Relaxed structures from a DFT study of Zn on Ti's site in TiO2 (P42/mnm)

They can include metastable forms and reference structures, such as a clean host or a free molecule. Learned potentials proposed many of the starting structures, and made any amorphous part.

A periodic cell (52 O, 25 Ti and 1 Zn atoms, charge +1, net moment 1 μB), relaxed in HSE06:
78
Lattice="9.1927 0 -2.9531 0 4.5963 -8.8593 4.5963 9.1927 0" pbc="T T T"
Ti 6.942 6.921 -10.317
O 10.086 8.199 -10.333
O 8.326 10.026 -10.321
Ti 11.488 11.45 -10.273
O 10.08 12.894 -10.319
O 8.276 5.619 -10.161
Ti 9.261 4.611 -8.879
Ti 4.618 4.69 -8.874
O 3.077 7.674 -8.868
Ti 4.593 9.245 -8.901
O 5.971 10.637 -8.887
O 7.832 12.349 -8.86
O 12.361 12.384 -8.869
O 5.966 6.027 -8.825
O 10.65 6.021 -8.827
O 7.756 7.821 -8.812
Ti 9.228 9.102 -8.764
O 10.578 10.574 -8.837
O 5.486 3.745 -7.382
O 3.659 5.494 -7.389
O 8.284 5.504 -7.353
Ti 6.897 6.867 -7.355
O 5.462 8.293 -7.391
O 3.682 10.047 -7.376
O 8.309 10.051 -7.389
O 12.876 10.125 -7.416
Ti 6.844 11.633 -7.432
Ti 11.396 11.582 -7.392
O 0.911 3.699 -7.305
O 10.097 8.276 -7.345
Ti 11.447 6.826 -7.235
Ti 2.459 7.04 -7.172
Ti 4.72 9.227 -5.965
O 3.217 3.202 -5.931
O 7.753 3.212 -5.923
Ti 4.556 4.595 -5.874
Ti 9.06 4.584 -5.905
O 5.982 6.025 -5.88
O 10.583 5.97 -5.883
O 7.764 7.797 -5.879
Ti 9.137 9.295 -5.887
O 6.023 10.588 -5.932
O 10.555 10.632 -5.917
O 3.236 7.824 -5.823
Ti 2.241 2.313 -4.475
O 12.845 10.144 -4.526
Ti 6.883 2.255 -4.406
O 10.062 3.611 -4.417
O 0.888 3.725 -4.427
O 5.482 3.738 -4.42
O 3.705 5.499 -4.407
O 8.297 5.455 -4.406
Ti 11.436 6.885 -4.351
Ti 6.872 6.97 -4.44
O 5.489 8.33 -4.415
O 10.086 8.292 -4.431
O 8.304 10.09 -4.413
O 1.399 1.461 -3.051
Ti 4.425 9.315 -3.068
O 3.206 3.201 -2.995
Ti 9.267 4.507 -2.989
Ti 4.694 4.67 -2.955
Ti 9.239 9.145 -2.951
Zn 8.762 0.042 -2.857
O 6.032 1.389 -2.939
O 7.764 3.189 -2.942
O 10.56 5.938 -2.933
O 5.972 6.066 -2.894
O 12.313 7.668 -2.938
O 3.231 7.775 -2.898
O 7.807 7.774 -2.933
Ti 2.396 2.371 -1.645
O 3.761 0.931 -1.51
O 5.462 3.72 -1.459
O 3.662 5.448 -1.464
Ti 7.115 6.733 -1.456
O 5.792 8.69 -1.444
O 1.554 0.496 -0.681

A periodic cell (52 O, 25 Ti and 1 Zn atoms), relaxed in HSE06:
78
Lattice="9.1927 0 -2.9531 0 4.5963 -8.8593 4.5963 9.1927 0" pbc="T T T"
Ti 6.946 6.912 -10.319
O 10.078 8.219 -10.336
O 8.309 10.071 -10.322
Ti 11.501 11.463 -10.289
O 10.093 12.884 -10.317
O 8.262 5.597 -10.165
Ti 9.234 4.607 -8.877
Ti 4.612 4.685 -8.877
O 3.071 7.652 -8.865
Ti 4.617 9.24 -8.887
O 5.967 10.646 -8.889
O 7.819 12.378 -8.85
O 12.372 12.378 -8.863
O 5.968 6.028 -8.825
O 10.636 6.021 -8.832
O 7.758 7.822 -8.822
Ti 9.197 9.132 -8.789
O 10.585 10.577 -8.844
O 5.494 3.737 -7.388
O 3.671 5.493 -7.38
O 5.464 8.297 -7.39
O 10.095 8.284 -7.358
O 3.683 10.052 -7.382
O 8.301 10.054 -7.393
O 12.887 10.106 -7.401
Ti 11.415 11.544 -7.392
Ti 6.836 11.62 -7.408
O 0.923 3.686 -7.269
O 8.285 5.503 -7.347
Ti 6.885 6.871 -7.348
Ti 11.434 6.827 -7.241
Ti 2.448 7.027 -7.169
O 3.232 3.194 -5.932
O 7.754 3.214 -5.927
Ti 4.572 4.579 -5.885
Ti 9.085 4.565 -5.909
O 5.987 6.013 -5.891
O 10.577 5.976 -5.879
O 7.769 7.791 -5.884
Ti 4.72 9.262 -5.926
Ti 9.145 9.275 -5.897
O 6.029 10.587 -5.925
O 10.533 10.645 -5.93
O 3.229 7.817 -5.832
O 12.775 10.127 -4.578
O 10.111 8.298 -4.451
Ti 2.289 2.341 -4.416
Ti 6.888 2.255 -4.413
O 10.057 3.615 -4.407
O 0.9 3.734 -4.418
O 5.478 3.74 -4.408
O 8.286 5.449 -4.41
O 3.691 5.481 -4.406
Ti 6.884 6.947 -4.428
O 5.495 8.308 -4.438
O 8.317 10.081 -4.417
Ti 11.463 6.899 -4.349
O 1.383 1.448 -3.091
O 3.196 3.159 -2.954
Ti 9.248 4.535 -2.978
O 7.848 7.747 -2.976
Ti 9.257 9.157 -2.956
Ti 4.482 9.26 -3.015
Zn 8.874 0.061 -2.89
O 6.035 1.39 -2.943
O 7.77 3.184 -2.943
Ti 4.66 4.658 -2.946
O 10.564 5.952 -2.937
O 5.956 6.082 -2.887
O 3.243 7.747 -2.91
O 12.325 7.699 -2.937
Ti 2.326 2.267 -1.562
O 3.798 0.907 -1.531
O 5.467 3.718 -1.458
O 3.66 5.442 -1.454
Ti 7.071 6.835 -1.458
O 5.77 8.686 -1.489
O 1.445 0.668 -0.692

A periodic cell (52 O, 25 Ti and 1 Zn atoms, charge -2), relaxed in HSE06:
78
Lattice="9.1927 0 -2.9531 0 4.5963 -8.8593 4.5963 9.1927 0" pbc="T T T"
Ti 6.937 6.843 -10.353
Ti 11.532 11.477 -10.361
O 10.078 8.293 -10.326
O 8.303 10.072 -10.337
O 10.078 12.901 -10.324
O 8.246 5.539 -10.204
Ti 9.182 4.587 -8.887
O 10.598 6.007 -8.853
O 1.462 6.058 -8.856
O 3.211 7.815 -8.851
Ti 4.603 9.161 -8.861
Ti 9.156 9.217 -8.869
O 5.992 10.618 -8.854
O 7.772 12.398 -8.855
O 12.371 12.382 -8.861
Ti 4.606 4.603 -8.85
O 5.969 6.017 -8.834
O 7.768 7.81 -8.837
O 10.578 10.593 -8.847
O 5.478 3.709 -7.391
O 3.692 5.491 -7.372
O 8.291 5.502 -7.363
Ti 2.289 6.883 -7.397
Ti 6.914 6.884 -7.387
Ti 11.465 6.903 -7.388
O 5.487 8.31 -7.378
O 10.083 8.294 -7.375
O 3.703 10.098 -7.376
O 8.3 10.077 -7.374
O 12.888 10.096 -7.399
Ti 6.845 11.538 -7.384
Ti 11.47 11.471 -7.397
O 0.935 3.656 -7.252
O 3.214 3.182 -5.884
O 7.766 3.213 -5.926
Ti 4.594 4.594 -5.88
Ti 9.201 4.579 -5.918
O 5.998 6.001 -5.904
O 10.589 5.994 -5.914
O 3.196 7.799 -5.89
O 7.787 7.79 -5.901
Ti 4.601 9.171 -5.882
Ti 9.179 9.205 -5.918
O 6.02 10.581 -5.877
O 10.568 10.61 -5.923
O 12.847 10.137 -4.556
Ti 2.31 2.294 -4.432
Ti 6.946 2.261 -4.44
O 0.894 3.695 -4.405
O 5.481 3.716 -4.432
O 10.079 3.696 -4.432
O 3.701 5.495 -4.43
O 8.295 5.483 -4.426
Ti 6.9 6.873 -4.429
Ti 11.513 6.895 -4.426
O 5.491 8.292 -4.444
O 10.088 8.303 -4.433
O 8.304 10.084 -4.417
Zn 9.187 0.005 -2.95
O 3.207 3.2 -2.955
O 7.79 3.173 -2.953
Ti 4.601 4.569 -2.952
O 6.016 5.985 -2.966
O 10.575 5.973 -2.953
O 12.321 7.736 -2.952
O 3.184 7.785 -2.951
O 7.815 7.775 -2.97
Ti 9.196 9.159 -2.952
O 1.414 1.407 -2.945
O 6.013 1.394 -2.95
Ti 9.198 4.615 -2.943
Ti 4.589 9.197 -2.927
O 5.535 8.256 -1.598
O 3.702 0.895 -1.482
Ti 2.288 2.274 -1.464
O 5.481 3.719 -1.468
O 3.705 5.5 -1.478
Ti 6.827 6.946 -1.472

A periodic cell (52 O, 25 Ti and 1 Zn atoms, charge -1, net moment 1 μB), relaxed in HSE06:
78
Lattice="9.1927 0 -2.9531 0 4.5963 -8.8593 4.5963 9.1927 0" pbc="T T T"
Ti 6.895 6.889 -10.351
Ti 11.518 11.482 -10.358
O 8.268 5.513 -10.268
O 10.081 8.299 -10.329
O 8.291 10.076 -10.331
O 10.074 12.892 -10.331
Ti 4.609 4.591 -8.858
Ti 9.181 4.584 -8.891
O 5.992 6.003 -8.854
O 10.599 6.004 -8.855
O 1.476 6.07 -8.855
O 3.215 7.816 -8.855
O 7.781 7.789 -8.853
Ti 4.594 9.169 -8.852
Ti 9.19 9.207 -8.864
O 6 10.61 -8.855
O 7.783 12.389 -8.854
O 12.37 12.378 -8.856
O 10.578 10.586 -8.838
O 5.486 3.706 -7.381
O 3.709 5.494 -7.378
O 8.289 5.488 -7.375
Ti 2.287 6.889 -7.39
Ti 6.92 6.885 -7.386
Ti 11.471 6.9 -7.387
O 5.495 8.305 -7.38
O 10.078 8.294 -7.374
O 3.701 10.089 -7.374
O 8.293 10.077 -7.376
O 12.896 10.091 -7.386
Ti 6.888 11.494 -7.384
Ti 11.484 11.468 -7.388
O 0.906 3.67 -7.314
O 3.199 3.194 -5.901
O 7.78 3.191 -5.908
Ti 4.591 4.606 -5.899
Ti 9.209 4.596 -5.911
O 5.998 6.004 -5.903
O 10.584 5.991 -5.92
O 3.201 7.801 -5.887
O 7.788 7.786 -5.904
Ti 4.592 9.171 -5.895
Ti 9.185 9.191 -5.9
O 6.005 10.601 -5.898
O 10.583 10.596 -5.907
O 12.877 10.121 -4.495
Ti 2.299 2.305 -4.43
Ti 6.898 2.305 -4.434
O 0.886 3.7 -4.42
O 5.493 3.711 -4.431
O 10.081 3.703 -4.431
O 3.702 5.498 -4.432
O 8.288 5.487 -4.425
Ti 6.884 6.883 -4.427
Ti 11.511 6.901 -4.422
O 5.494 8.303 -4.433
O 10.076 8.295 -4.427
O 8.295 10.086 -4.424
Zn 9.189 0.003 -2.952
O 1.413 1.412 -2.951
O 3.206 3.205 -2.967
O 7.782 3.18 -2.952
Ti 4.571 4.58 -2.962
Ti 9.202 4.612 -2.955
O 6.004 6.004 -2.952
O 10.571 5.971 -2.951
O 12.31 7.721 -2.952
O 3.182 7.785 -2.951
O 7.793 7.786 -2.952
O 6.002 1.402 -2.95
Ti 4.592 9.198 -2.926
Ti 9.188 9.179 -2.949
O 3.708 0.9 -1.477
Ti 2.286 2.276 -1.459
O 5.49 3.716 -1.475
O 3.704 5.489 -1.479
Ti 6.876 6.9 -1.468
O 5.513 8.28 -1.538

A periodic cell (52 O, 25 Ti and 1 Zn atoms, charge +2), relaxed in HSE06:
78
Lattice="9.1927 0 -2.9531 0 4.5963 -8.8593 4.5963 9.1927 0" pbc="T T T"
Ti 6.953 6.847 -10.327
O 10.075 8.208 -10.342
O 8.302 10.024 -10.323
Ti 11.492 11.461 -10.259
O 10.047 12.951 -10.32
O 8.267 5.577 -10.215
Ti 9.308 4.66 -8.883
O 5.918 6.027 -8.852
O 3.072 7.683 -8.866
Ti 4.65 9.269 -8.879
O 5.953 10.666 -8.897
O 12.349 12.371 -8.863
Ti 4.735 4.564 -8.752
O 10.639 6.043 -8.827
O 7.758 7.798 -8.826
Ti 9.235 9.07 -8.818
O 10.565 10.575 -8.836
O 7.879 12.303 -8.839
O 3.665 5.489 -7.363
O 8.259 5.506 -7.385
Ti 6.889 6.896 -7.359
O 5.46 8.31 -7.394
O 10.094 8.293 -7.35
O 8.283 10.047 -7.408
O 3.678 10.062 -7.363
O 12.878 10.117 -7.384
Ti 11.463 11.516 -7.385
Ti 6.853 11.635 -7.43
O 0.952 3.744 -7.34
O 5.499 3.731 -7.343
Ti 11.451 6.878 -7.204
Ti 2.479 7.037 -7.173
Ti 4.706 9.236 -5.95
Ti 9.107 9.329 -5.951
O 3.217 3.193 -5.92
O 7.754 3.201 -5.92
Ti 9.016 4.603 -5.933
O 5.969 6.035 -5.889
O 10.568 5.991 -5.896
O 7.753 7.793 -5.902
O 6.007 10.604 -5.934
O 10.552 10.617 -5.907
Ti 4.496 4.634 -5.825
O 3.243 7.837 -5.826
O 8.281 0.954 -4.489
Ti 2.229 2.303 -4.474
Ti 6.828 6.967 -4.461
Ti 6.865 2.244 -4.388
O 0.882 3.735 -4.444
O 5.494 3.749 -4.41
O 10.029 3.673 -4.432
O 3.698 5.509 -4.391
O 8.253 5.457 -4.422
O 10.081 8.276 -4.448
O 5.501 8.355 -4.407
O 8.283 10.059 -4.41
Ti 11.491 6.786 -4.334
Ti 9.266 9.039 -3.087
O 1.365 1.522 -3.033
O 3.231 3.21 -3.01
Ti 9.186 4.565 -2.968
O 7.856 7.718 -2.965
Ti 4.473 9.323 -3.01
O 5.95 1.398 -2.932
O 7.746 3.174 -2.946
Ti 4.74 4.645 -2.943
O 10.521 5.942 -2.929
O 5.958 6.09 -2.881
O 12.285 7.659 -2.938
O 3.243 7.782 -2.876
Zn 13.487 9.125 -2.901
Ti 2.311 2.566 -1.642
O 3.639 5.423 -1.457
Ti 7.1 6.794 -1.472
O 3.331 0.773 -1.356
O 5.47 3.736 -1.447
O 5.904 8.688 -1.419
O 2.025 0.54 -0.812

A periodic cell (52 O, 25 Ti and 1 Zn atoms, charge +1, net moment 1 μB), relaxed in DD-RSH-CAM:
78
Lattice="9.1927 0 -2.9531 0 4.5963 -8.8593 4.5963 9.1927 0" pbc="T T T"
Ti 6.939 6.916 -10.313
O 10.094 8.207 -10.324
O 8.336 10.017 -10.322
Ti 11.478 11.44 -10.281
O 10.072 12.898 -10.316
O 8.266 5.615 -10.147
Ti 9.254 4.62 -8.873
Ti 4.619 4.691 -8.872
O 3.063 7.655 -8.866
Ti 4.615 9.257 -8.899
O 5.982 10.634 -8.891
O 7.827 12.349 -8.866
O 12.35 12.378 -8.871
O 5.968 6.029 -8.821
O 10.655 6.028 -8.83
O 7.76 7.815 -8.809
Ti 9.221 9.108 -8.762
O 10.577 10.574 -8.834
O 5.481 3.748 -7.382
O 3.665 5.501 -7.38
O 5.464 8.303 -7.391
O 3.689 10.048 -7.379
O 8.317 10.048 -7.381
O 12.881 10.127 -7.421
Ti 6.836 11.644 -7.433
Ti 11.397 11.581 -7.396
O 0.909 3.701 -7.287
O 8.283 5.503 -7.343
Ti 11.456 6.834 -7.25
Ti 6.898 6.871 -7.349
O 10.097 8.277 -7.345
Ti 2.461 7.043 -7.171
Ti 4.716 9.232 -5.962
O 3.21 3.204 -5.932
O 7.751 3.214 -5.927
Ti 4.561 4.597 -5.875
Ti 9.074 4.58 -5.908
O 5.986 6.028 -5.876
O 10.591 5.979 -5.89
O 7.759 7.795 -5.874
Ti 9.148 9.285 -5.885
O 6.023 10.599 -5.935
O 10.554 10.636 -5.915
O 3.24 7.828 -5.829
Ti 2.246 2.314 -4.478
O 12.833 10.145 -4.546
Ti 6.884 2.265 -4.411
O 10.069 3.613 -4.422
O 0.888 3.722 -4.428
O 5.478 3.742 -4.417
O 8.304 5.449 -4.41
O 3.71 5.5 -4.405
Ti 11.427 6.873 -4.352
Ti 6.868 6.971 -4.431
O 5.487 8.339 -4.419
O 10.084 8.291 -4.423
O 8.308 10.088 -4.418
Ti 4.426 9.32 -3.069
O 1.403 1.469 -3.05
O 3.204 3.2 -2.995
Ti 9.265 4.502 -2.989
Ti 9.234 9.158 -2.95
Zn 8.734 0.029 -2.858
O 6.035 1.389 -2.943
O 7.77 3.18 -2.94
Ti 4.689 4.671 -2.949
O 10.553 5.928 -2.935
O 5.988 6.057 -2.889
O 12.285 7.647 -2.933
O 3.219 7.781 -2.9
O 7.813 7.763 -2.929
Ti 2.401 2.373 -1.648
O 3.759 0.932 -1.51
O 5.468 3.725 -1.46
O 3.671 5.446 -1.463
Ti 7.131 6.728 -1.458
O 5.776 8.686 -1.452
O 1.554 0.48 -0.703

A periodic cell (52 O, 25 Ti and 1 Zn atoms), relaxed in DD-RSH-CAM:
78
Lattice="9.1927 0 -2.9531 0 4.5963 -8.8593 4.5963 9.1927 0" pbc="T T T"
Ti 6.954 6.911 -10.313
O 10.073 8.219 -10.323
O 8.317 10.067 -10.32
Ti 11.502 11.457 -10.292
O 10.089 12.888 -10.317
O 8.257 5.591 -10.161
Ti 9.235 4.63 -8.859
Ti 4.629 4.682 -8.87
O 2.999 7.582 -8.86
Ti 4.7 9.315 -8.884
O 5.982 10.658 -8.887
O 7.814 12.379 -8.856
O 12.361 12.371 -8.864
O 5.967 6.03 -8.824
O 10.634 6.017 -8.822
O 7.758 7.819 -8.822
Ti 9.207 9.129 -8.784
O 10.585 10.575 -8.842
O 5.49 3.737 -7.387
O 3.678 5.485 -7.367
O 5.466 8.309 -7.393
O 10.095 8.282 -7.359
O 8.311 10.049 -7.389
O 3.695 10.057 -7.384
O 12.886 10.104 -7.41
Ti 11.419 11.54 -7.404
Ti 6.848 11.656 -7.387
O 0.922 3.693 -7.259
O 8.282 5.501 -7.348
Ti 6.883 6.886 -7.344
Ti 11.45 6.835 -7.244
Ti 2.439 7.016 -7.173
O 3.227 3.198 -5.927
O 7.747 3.213 -5.93
Ti 4.574 4.585 -5.88
Ti 9.077 4.567 -5.897
O 5.991 6.017 -5.89
O 10.587 5.981 -5.885
O 7.761 7.786 -5.884
Ti 4.703 9.267 -5.925
Ti 9.147 9.281 -5.896
O 6.028 10.595 -5.932
O 10.533 10.646 -5.928
O 3.229 7.814 -5.84
O 12.763 10.128 -4.586
Ti 2.267 2.341 -4.409
Ti 6.883 2.266 -4.421
O 10.047 3.618 -4.419
O 0.892 3.731 -4.421
O 5.475 3.74 -4.407
O 8.296 5.442 -4.412
O 3.698 5.484 -4.405
Ti 11.45 6.885 -4.356
Ti 6.855 6.957 -4.429
O 5.49 8.309 -4.439
O 10.108 8.294 -4.444
O 8.32 10.074 -4.419
O 1.37 1.444 -3.102
O 3.19 3.151 -2.961
Ti 9.261 4.522 -2.989
O 7.847 7.746 -2.976
Ti 9.274 9.177 -2.958
Ti 4.475 9.269 -3.003
Zn 8.871 0.04 -2.891
O 6.036 1.392 -2.945
O 7.772 3.172 -2.941
Ti 4.654 4.648 -2.933
O 10.565 5.941 -2.938
O 5.971 6.072 -2.888
O 3.235 7.75 -2.906
O 12.305 7.683 -2.935
Ti 2.341 2.239 -1.562
O 3.798 0.9 -1.531
O 5.473 3.728 -1.455
O 3.675 5.443 -1.451
Ti 7.123 6.842 -1.487
O 5.742 8.693 -1.499
O 1.43 0.671 -0.711

A periodic cell (52 O, 25 Ti and 1 Zn atoms, charge -2), relaxed in DD-RSH-CAM:
78
Lattice="9.1927 0 -2.9531 0 4.5963 -8.8593 4.5963 9.1927 0" pbc="T T T"
Ti 11.531 11.477 -10.36
Ti 6.938 6.84 -10.348
O 10.078 8.298 -10.325
O 8.307 10.065 -10.336
O 10.071 12.901 -10.322
O 8.25 5.535 -10.206
Ti 9.184 4.588 -8.89
O 10.604 6.012 -8.853
O 1.468 6.063 -8.856
O 3.212 7.816 -8.853
Ti 4.603 9.167 -8.862
Ti 9.161 9.214 -8.866
O 5.999 10.624 -8.854
O 7.767 12.393 -8.855
O 12.366 12.379 -8.859
Ti 4.602 4.604 -8.85
O 5.971 6.02 -8.836
O 7.766 7.806 -8.838
O 10.582 10.596 -8.846
O 5.475 3.712 -7.391
O 3.698 5.491 -7.373
O 8.296 5.493 -7.362
Ti 2.288 6.885 -7.4
Ti 6.914 6.883 -7.389
Ti 11.466 6.902 -7.386
O 5.487 8.314 -7.381
O 10.081 8.296 -7.372
O 3.704 10.093 -7.377
O 8.303 10.072 -7.374
O 12.895 10.09 -7.4
Ti 6.844 11.54 -7.379
Ti 11.474 11.473 -7.396
O 0.933 3.66 -7.253
O 3.213 3.18 -5.884
O 7.76 3.211 -5.924
Ti 4.593 4.595 -5.883
Ti 9.201 4.579 -5.914
O 6.003 6.006 -5.904
O 10.59 5.997 -5.913
O 3.192 7.795 -5.892
O 7.782 7.784 -5.902
Ti 4.599 9.173 -5.886
Ti 9.181 9.203 -5.917
O 6.024 10.583 -5.88
O 10.569 10.615 -5.923
O 12.85 10.133 -4.556
Ti 2.307 2.294 -4.432
Ti 6.947 2.258 -4.442
O 0.887 3.7 -4.406
O 5.477 3.722 -4.431
O 10.079 3.701 -4.433
O 3.704 5.493 -4.432
O 8.296 5.48 -4.423
Ti 6.898 6.875 -4.426
Ti 11.512 6.894 -4.424
O 5.486 8.299 -4.445
O 10.082 8.304 -4.433
O 8.307 10.081 -4.417
Zn 9.187 0.005 -2.951
O 6.016 1.399 -2.95
O 3.202 3.195 -2.956
O 7.786 3.168 -2.953
Ti 4.597 4.571 -2.951
O 6.018 5.987 -2.966
O 10.575 5.974 -2.951
O 12.315 7.729 -2.951
O 3.18 7.781 -2.952
O 7.814 7.771 -2.969
Ti 9.199 9.16 -2.952
O 1.419 1.411 -2.948
Ti 9.199 4.609 -2.944
Ti 4.589 9.196 -2.925
O 5.53 8.259 -1.599
O 3.708 0.894 -1.484
Ti 2.286 2.276 -1.461
O 5.48 3.724 -1.47
O 3.704 5.495 -1.479
Ti 6.827 6.948 -1.477

A periodic cell (52 O, 25 Ti and 1 Zn atoms, charge -1, net moment 1 μB), relaxed in DD-RSH-CAM:
78
Lattice="9.1927 0 -2.9531 0 4.5963 -8.8593 4.5963 9.1927 0" pbc="T T T"
Ti 11.498 11.507 -10.353
Ti 6.97 6.834 -10.346
O 10.077 8.298 -10.33
O 8.306 10.07 -10.335
O 10.083 12.899 -10.323
O 8.257 5.526 -10.217
Ti 9.162 4.611 -8.867
O 1.463 6.065 -8.861
O 3.211 7.807 -8.853
Ti 4.624 9.163 -8.899
O 6.004 10.613 -8.854
O 7.769 12.379 -8.86
Ti 4.679 4.606 -8.849
O 5.977 6.009 -8.847
O 10.6 6.021 -8.848
O 7.764 7.795 -8.844
Ti 9.223 9.259 -8.847
O 10.584 10.588 -8.848
O 12.367 12.378 -8.848
Zn 4.653 13.732 -8.841
O 5.461 3.725 -7.378
O 3.689 5.495 -7.376
O 8.302 5.487 -7.364
Ti 2.271 6.884 -7.397
Ti 6.933 6.943 -7.388
Ti 11.483 6.912 -7.382
O 5.488 8.308 -7.386
O 10.08 8.309 -7.375
O 3.708 10.09 -7.377
O 8.312 10.075 -7.37
O 12.903 10.084 -7.414
Ti 11.587 11.434 -7.35
Ti 6.834 11.558 -7.382
O 0.939 3.655 -7.24
Ti 4.559 9.203 -5.958
O 3.205 3.185 -5.872
O 7.77 3.189 -5.911
Ti 4.55 4.611 -5.946
Ti 9.221 4.607 -5.904
O 5.998 6 -5.9
O 10.59 6.001 -5.913
O 3.194 7.802 -5.894
O 7.786 7.782 -5.917
Ti 9.152 9.209 -5.926
O 6.021 10.581 -5.877
O 10.585 10.607 -5.901
O 5.501 8.28 -4.457
O 12.849 10.132 -4.524
Ti 2.257 2.312 -4.435
Ti 6.742 2.396 -4.416
O 0.888 3.691 -4.402
O 5.46 3.728 -4.434
O 10.077 3.707 -4.425
O 3.689 5.515 -4.428
O 8.299 5.472 -4.432
Ti 6.886 6.782 -4.437
Ti 11.452 6.945 -4.401
O 10.075 8.299 -4.425
O 8.3 10.073 -4.414
O 6.015 1.41 -2.966
O 3.191 3.205 -2.96
O 7.783 3.175 -2.962
O 6.019 5.979 -2.978
O 12.31 7.736 -2.954
O 7.817 7.766 -2.965
Ti 4.73 9.064 -2.999
Ti 9.125 9.151 -2.965
O 1.39 1.403 -2.933
Ti 4.518 4.618 -2.924
Ti 9.218 4.566 -2.942
O 10.574 5.981 -2.944
O 3.179 7.815 -2.931
O 5.546 8.237 -1.6
O 3.704 0.894 -1.483
O 5.461 3.731 -1.483
O 3.7 5.496 -1.478
Ti 6.912 6.894 -1.453
Ti 2.328 2.262 -1.447

A periodic cell (52 O, 25 Ti and 1 Zn atoms, charge +2), relaxed in DD-RSH-CAM:
78
Lattice="9.1927 0 -2.9531 0 4.5963 -8.8593 4.5963 9.1927 0" pbc="T T T"
Ti 6.938 6.851 -10.326
O 10.075 8.214 -10.332
O 8.308 10.025 -10.322
Ti 11.492 11.437 -10.269
O 10.034 12.955 -10.32
O 8.261 5.576 -10.199
Ti 9.295 4.666 -8.883
O 5.919 6.02 -8.85
O 3.045 7.657 -8.871
Ti 4.676 9.283 -8.88
O 5.965 10.664 -8.892
O 12.341 12.362 -8.866
Ti 4.722 4.565 -8.754
O 10.646 6.043 -8.829
O 7.755 7.795 -8.825
Ti 9.225 9.082 -8.811
O 10.569 10.571 -8.832
O 7.869 12.304 -8.835
O 3.675 5.489 -7.358
O 8.264 5.504 -7.377
Ti 6.891 6.896 -7.363
O 5.46 8.316 -7.39
O 10.09 8.29 -7.352
O 8.291 10.044 -7.4
O 3.69 10.059 -7.369
O 12.886 10.116 -7.385
Ti 11.462 11.512 -7.395
Ti 6.853 11.648 -7.415
O 0.942 3.743 -7.327
O 5.495 3.729 -7.347
Ti 11.456 6.883 -7.218
Ti 2.472 7.037 -7.18
Ti 9.119 9.318 -5.95
O 3.208 3.201 -5.914
O 7.745 3.203 -5.921
Ti 9.025 4.6 -5.937
O 5.972 6.035 -5.887
O 10.576 5.992 -5.899
O 7.744 7.788 -5.901
Ti 4.704 9.233 -5.938
O 6.011 10.612 -5.931
O 10.553 10.619 -5.904
Ti 4.515 4.636 -5.83
O 3.243 7.836 -5.831
O 8.275 0.955 -4.5
Ti 2.237 2.306 -4.475
Ti 6.841 6.958 -4.456
Ti 6.867 2.26 -4.399
O 0.876 3.74 -4.441
O 10.026 3.676 -4.434
O 5.484 3.752 -4.405
O 3.707 5.511 -4.39
O 8.264 5.452 -4.421
O 10.081 8.276 -4.448
O 5.5 8.352 -4.409
O 8.293 10.057 -4.411
Ti 11.484 6.786 -4.35
Ti 9.273 9.043 -3.082
O 1.366 1.527 -3.037
O 3.222 3.217 -3.001
Ti 9.187 4.564 -2.967
O 7.858 7.716 -2.967
Ti 4.481 9.334 -3.009
O 5.96 1.394 -2.935
O 7.749 3.169 -2.944
Ti 4.728 4.652 -2.935
O 10.528 5.935 -2.934
O 5.973 6.087 -2.878
O 12.266 7.646 -2.933
O 3.239 7.783 -2.88
Zn 13.458 9.124 -2.895
Ti 2.295 2.562 -1.647
O 3.653 5.432 -1.452
Ti 7.112 6.798 -1.472
O 3.32 0.766 -1.365
O 5.468 3.74 -1.449
O 5.911 8.697 -1.431
O 2.024 0.537 -0.83

A periodic cell (52 O and 26 Ti atoms), relaxed in HSE06:
78
Lattice="9.1927 0 -2.9531 0 4.5963 -8.8593 4.5963 9.1927 0" pbc="T T T"
O 8.302 5.491 -10.327
Ti 6.969 6.86 -10.337
O 10.089 8.295 -10.329
O 8.3 10.089 -10.332
Ti 11.543 11.503 -10.312
O 10.09 12.891 -10.33
Ti 0.111 4.634 -8.886
Ti 4.645 4.619 -8.867
O 1.41 5.996 -8.857
O 6.005 5.996 -8.855
O 10.599 5.991 -8.856
O 3.194 7.783 -8.854
O 7.792 7.787 -8.86
Ti 4.659 9.203 -8.882
Ti 9.231 9.155 -8.851
O 6.003 10.591 -8.856
O 10.599 10.591 -8.854
O 7.784 12.38 -8.856
O 12.383 12.378 -8.854
Ti 9.229 4.616 -8.849
O 0.897 3.698 -7.376
O 5.49 3.699 -7.382
O 3.708 5.49 -7.379
O 8.302 5.487 -7.382
Ti 6.889 6.905 -7.365
O 5.493 8.298 -7.38
O 10.085 8.293 -7.387
O 3.712 10.089 -7.377
O 8.3 10.082 -7.374
O 12.894 10.081 -7.381
Ti 6.904 11.504 -7.377
Ti 11.473 11.483 -7.382
Ti 2.365 6.923 -7.344
Ti 11.453 6.85 -7.322
O 3.195 3.191 -5.915
O 7.787 3.188 -5.908
Ti 4.547 4.559 -5.9
Ti 9.133 4.578 -5.887
O 6.01 6.001 -5.902
O 10.596 5.995 -5.911
O 3.194 7.788 -5.913
O 7.784 7.78 -5.9
Ti 4.583 9.216 -5.912
Ti 9.167 9.235 -5.901
O 5.999 10.588 -5.903
O 10.594 10.589 -5.903
Ti 2.24 2.281 -4.387
Ti 6.899 2.271 -4.401
O 0.891 3.694 -4.434
O 5.489 3.697 -4.427
O 10.083 3.704 -4.425
O 3.703 5.483 -4.432
O 8.302 5.48 -4.425
Ti 6.851 6.904 -4.449
Ti 11.532 6.881 -4.381
O 5.488 8.29 -4.424
O 10.084 8.298 -4.419
O 8.302 10.078 -4.43
O 12.898 10.08 -4.43
O 1.408 1.401 -2.955
O 6.011 1.401 -2.953
O 3.187 3.178 -2.953
O 7.791 3.178 -2.952
Ti 4.65 4.6 -2.962
Ti 9.252 4.592 -2.984
O 6 5.991 -2.95
O 3.19 7.783 -2.951
O 12.379 7.772 -2.951
Ti 9.213 9.144 -2.975
O 10.6 5.991 -2.948
O 7.794 7.784 -2.945
Ti 4.577 9.162 -2.948
O 3.71 0.897 -1.467
Ti 2.386 2.288 -1.472
O 5.486 3.705 -1.476
O 3.707 5.49 -1.47
Ti 6.99 6.852 -1.473
O 5.487 8.308 -1.478
